Relaxed structures: ZnO2

A uniaxial stress strained ZnO2 along [111]. Positive strain is tensile. The atoms and the rest of the lattice relaxed, so that the only stress is the imposed one.

ZnO2 (Pa-3), relaxed in HSE06 (VASP):
{"group": "Pa-3", "cell": {"a": 4.896}, "sites": [["O", "8c", 0.0861, 0.5861, 0.9139], ["Zn", "4a", 0, 0, 0]]}

ZnO2 (Pa-3), -3% uniaxial strain along [111], relaxed in HSE06 (VASP):
{"group": "R-3", "cell": {"a": 6.987, "c": 8.226}, "sites": [["O", "6c", 0, 0, 0.4113], ["O", "18f", 0.0536, 0.2769, 0.8637], ["Zn", "3a", 0, 0, 0], ["Zn", "9e", 0, 0.5, 0]]}

ZnO2 (Pa-3), -3% uniaxial strain along [111], relaxed in PBEsol (VASP):
{"group": "R-3", "cell": {"a": 6.965, "c": 8.194}, "sites": [["O", "6c", 0, 0, 0.4095], ["O", "18f", 0.0513, 0.2756, 0.8645], ["Zn", "3a", 0, 0, 0], ["Zn", "9e", 0, 0.5, 0]]}

ZnO2 (Pa-3), -3% uniaxial strain along [111], relaxed in r2SCAN (VASP):
{"group": "R-3", "cell": {"a": 6.971, "c": 8.202}, "sites": [["O", "6c", 0, 0, 0.4091], ["O", "18f", 0.0508, 0.2755, 0.8646], ["Zn", "3a", 0, 0, 0], ["Zn", "9e", 0, 0.5, 0]]}

ZnO2 (Pa-3), -1.5% uniaxial strain along [111], relaxed in HSE06 (VASP):
{"group": "R-3", "cell": {"a": 6.956, "c": 8.354}, "sites": [["O", "6c", 0, 0, 0.4126], ["O", "18f", 0.0527, 0.2764, 0.8628], ["Zn", "3a", 0, 0, 0], ["Zn", "9e", 0, 0.5, 0]]}

ZnO2 (Pa-3), -1.5% uniaxial strain along [111], relaxed in PBEsol (VASP):
{"group": "R-3", "cell": {"a": 6.93, "c": 8.32}, "sites": [["O", "6c", 0, 0, 0.4108], ["O", "18f", 0.0504, 0.2752, 0.8635], ["Zn", "3a", 0, 0, 0], ["Zn", "9e", 0, 0.5, 0]]}

ZnO2 (Pa-3), -1.5% uniaxial strain along [111], relaxed in r2SCAN (VASP):
{"group": "R-3", "cell": {"a": 6.937, "c": 8.329}, "sites": [["O", "6c", 0, 0, 0.4105], ["O", "18f", 0.0499, 0.275, 0.8636], ["Zn", "3a", 0, 0, 0], ["Zn", "9e", 0, 0.5, 0]]}

ZnO2 (Pa-3), +1.5% uniaxial strain along [111], relaxed in HSE06 (VASP):
{"group": "R-3", "cell": {"a": 6.893, "c": 8.608}, "sites": [["O", "6c", 0, 0, 0.4152], ["O", "18f", 0.0511, 0.7756, 0.8613], ["Zn", "3a", 0, 0, 0], ["Zn", "9e", 0, 0.5, 0]]}

ZnO2 (Pa-3), +1.5% uniaxial strain along [111], relaxed in PBEsol (VASP):
{"group": "R-3", "cell": {"a": 6.865, "c": 8.574}, "sites": [["O", "6c", 0, 0, 0.4134], ["O", "18f", 0.0487, 0.7743, 0.8618], ["Zn", "3a", 0, 0, 0], ["Zn", "9e", 0, 0.5, 0]]}

ZnO2 (Pa-3), +1.5% uniaxial strain along [111], relaxed in r2SCAN (VASP):
{"group": "R-3", "cell": {"a": 6.873, "c": 8.583}, "sites": [["O", "6c", 0, 0, 0.413], ["O", "18f", 0.0482, 0.7741, 0.862], ["Zn", "3a", 0, 0, 0], ["Zn", "9e", 0, 0.5, 0]]}

ZnO2 (Pa-3), +3% uniaxial strain along [111], relaxed in HSE06 (VASP):
{"group": "R-3", "cell": {"a": 6.865, "c": 8.735}, "sites": [["O", "6c", 0, 0, 0.4164], ["O", "18f", 0.0504, 0.7753, 0.8607], ["Zn", "3a", 0, 0, 0], ["Zn", "9e", 0, 0.5, 0]]}

ZnO2 (Pa-3), +3% uniaxial strain along [111], relaxed in PBEsol (VASP):
{"group": "R-3", "cell": {"a": 6.836, "c": 8.7}, "sites": [["O", "6c", 0, 0, 0.4146], ["O", "18f", 0.0479, 0.7739, 0.8611], ["Zn", "3a", 0, 0, 0], ["Zn", "9e", 0, 0.5, 0]]}

ZnO2 (Pa-3), +3% uniaxial strain along [111], relaxed in r2SCAN (VASP):
{"group": "R-3", "cell": {"a": 6.844, "c": 8.71}, "sites": [["O", "6c", 0, 0, 0.4142], ["O", "18f", 0.0474, 0.7738, 0.8613], ["Zn", "3a", 0, 0, 0], ["Zn", "9e", 0, 0.5, 0]]}

ZnO2 (Pa-3), +3% uniaxial strain along [111], other dimensions held, relaxed in HSE06 (VASP):
{"group": "R-3", "cell": {"a": 6.925, "c": 8.735}, "sites": [["O", "6c", 0, 0, 0.4162], ["O", "18f", 0.0513, 0.7757, 0.8609], ["Zn", "3a", 0, 0, 0], ["Zn", "9e", 0, 0.5, 0]]}

ZnO2 (Pa-3), +3% uniaxial strain along [111], other dimensions held, relaxed in PBEsol (VASP):
{"group": "R-3", "cell": {"a": 6.897, "c": 8.7}, "sites": [["O", "6c", 0, 0, 0.4144], ["O", "18f", 0.0488, 0.7744, 0.8614], ["Zn", "3a", 0, 0, 0], ["Zn", "9e", 0, 0.5, 0]]}

ZnO2 (Pa-3), +3% uniaxial strain along [111], other dimensions held, relaxed in r2SCAN (VASP):
{"group": "R-3", "cell": {"a": 6.904, "c": 8.71}, "sites": [["O", "6c", 0, 0, 0.414], ["O", "18f", 0.0483, 0.7742, 0.8615], ["Zn", "3a", 0, 0, 0], ["Zn", "9e", 0, 0.5, 0]]}
